Relaxed structures: MnGa2S4

In MnGa2S4, a fraction x of the S atoms was replaced by O. Every composition used one cell of 7 atoms with 4 of these sites, and the atoms and the lattice relaxed.

MnGa2S4 (I-4), spin-polarized, relaxed in HSE06 (our DFT code):
{"group": "I-4", "cell": {"a": 5.511, "c": 10.28}, "sites": [["Ga", "2b", 0, 0, 0.5], ["Ga", "2d", 0, 0.5, 0.75], ["Mn", "2a", 0, 0, 0], ["S", "8g", 0.2351, 0.2408, 0.6308]]}

MnGa2S4 (I-4), spin-polarized, relaxed in LDA (CP2K):
{"group": "I-4", "cell": {"a": 5.267, "c": 10.179}, "sites": [["Ga", "2b", 0, 0, 0.5], ["Ga", "2d", 0, 0.5, 0.75], ["Mn", "2a", 0, 0, 0], ["S", "8g", 0.2343, 0.7453, 0.3667]]}

MnGa2S3O (P1), spin-polarized, relaxed in PBEsol (our DFT code):
7
Lattice="2.4057 -2.6688 4.8864 -2.6037 2.548 4.9286 -2.5075 -2.6502 -4.8209" pbc="T T T"
S -1.375 -3.923 -1.289
Mn -4.962 -0.2 -0.051
S -1.272 -1.374 1.297
Ga -2.504 0.026 2.586
O -1.478 0.959 3.854
Ga -0.187 0.025 4.864
S -1.447 -1.299 6.249

MnGa2S3O (P1), spin-polarized, relaxed in r2SCAN (our DFT code):
7
Lattice="2.4378 -2.7134 4.874 -2.6428 2.5958 4.9211 -2.5463 -2.7049 -4.8117" pbc="T T T"
S -1.388 -3.945 -1.277
Mn -5.032 -0.221 -0.06
S -1.347 -1.392 1.286
Ga -2.54 0.025 2.589
O -1.506 0.939 3.853
Ga -0.199 0.028 4.852
S -1.427 -1.33 6.233

MnGa2S2O2 (C2), spin-polarized, not the ground state, relaxed in HSE06 (our DFT code):
{"group": "C2", "cell": {"a": 7.019, "b": 9.157, "c": 4.912, "beta": 129.84}, "sites": [["Ga", "2a", 0, 0.4907, 0], ["Ga", "2b", 0, 0.2676, 0.5], ["Mn", "2a", 0, 0.9566, 0], ["O", "4c", 0.1804, 0.3849, 0.9061], ["S", "4c", 0.2337, 0.6327, 0.4958]]}

MnGa2S2O2 (C2), spin-polarized, not the ground state, relaxed in PBEsol (our DFT code):
{"group": "C2", "cell": {"a": 6.937, "b": 9.138, "c": 4.834, "beta": 130.31}, "sites": [["Ga", "2a", 0, 0.492, 0], ["Ga", "2b", 0, 0.2653, 0.5], ["Mn", "2a", 0, 0.958, 0], ["O", "4c", 0.1894, 0.384, 0.9172], ["S", "4c", 0.2334, 0.6334, 0.5075]]}

MnGa2S2O2 (C2), spin-polarized, not the ground state, relaxed in r2SCAN (our DFT code):
{"group": "C2", "cell": {"a": 7.017, "b": 9.098, "c": 4.881, "beta": 130.02}, "sites": [["Ga", "2a", 0, 0.4916, 0], ["Ga", "2b", 0, 0.2668, 0.5], ["Mn", "2a", 0, 0.9547, 0], ["O", "4c", 0.1831, 0.3848, 0.9105], ["S", "4c", 0.2343, 0.6337, 0.5001]]}

MnGa2S2O2 (C2), spin-polarized, not the ground state, relaxed in LDA (CP2K):
{"group": "C2", "cell": {"a": 6.888, "b": 9.037, "c": 4.772, "beta": 130.39}, "sites": [["Ga", "2a", 0, 0.4932, 0], ["Ga", "2b", 0, 0.2631, 0.5], ["Mn", "2a", 0, 0.9566, 0], ["O", "4c", 0.1921, 0.3836, 0.9208], ["S", "4c", 0.232, 0.6349, 0.5116]]}

MnGa2SO3 (P1), spin-polarized, not the ground state, relaxed in PBEsol (our DFT code):
7
Lattice="2.748 -2.2853 4.5211 -2.4027 2.4661 4.433 -2.6343 -2.3537 -4.6193" pbc="T T T"
S -3.634 -1.01 -1.528
O -1.08 -3.292 -1.004
Mn -0.075 0.062 0.22
O -1.562 -1.09 0.95
Ga -2.529 0.014 2.094
Ga 0.202 0.018 4.48
O -0.793 -1.21 5.46

MnGa2SO3 (P1), spin-polarized, not the ground state, relaxed in r2SCAN (our DFT code):
7
Lattice="2.8014 -2.3078 4.5005 -2.4328 2.4801 4.3975 -2.6835 -2.3638 -4.5929" pbc="T T T"
S -3.701 -1.058 -1.525
O -1.097 -3.292 -0.999
Mn -0.08 0.087 0.248
O -1.613 -1.091 0.926
Ga -2.57 0.008 2.068
Ga 0.225 0.008 4.45
O -0.759 -1.222 5.425

MnGa2O4 (I-4), spin-polarized, relaxed in LDA (CP2K):
{"group": "I-4", "cell": {"a": 4.655, "c": 8.453}, "sites": [["Ga", "2b", 0, 0, 0.5], ["Ga", "2d", 0, 0.5, 0.75], ["Mn", "2a", 0, 0, 0], ["O", "8g", 0.2068, 0.2645, 0.6172]]}
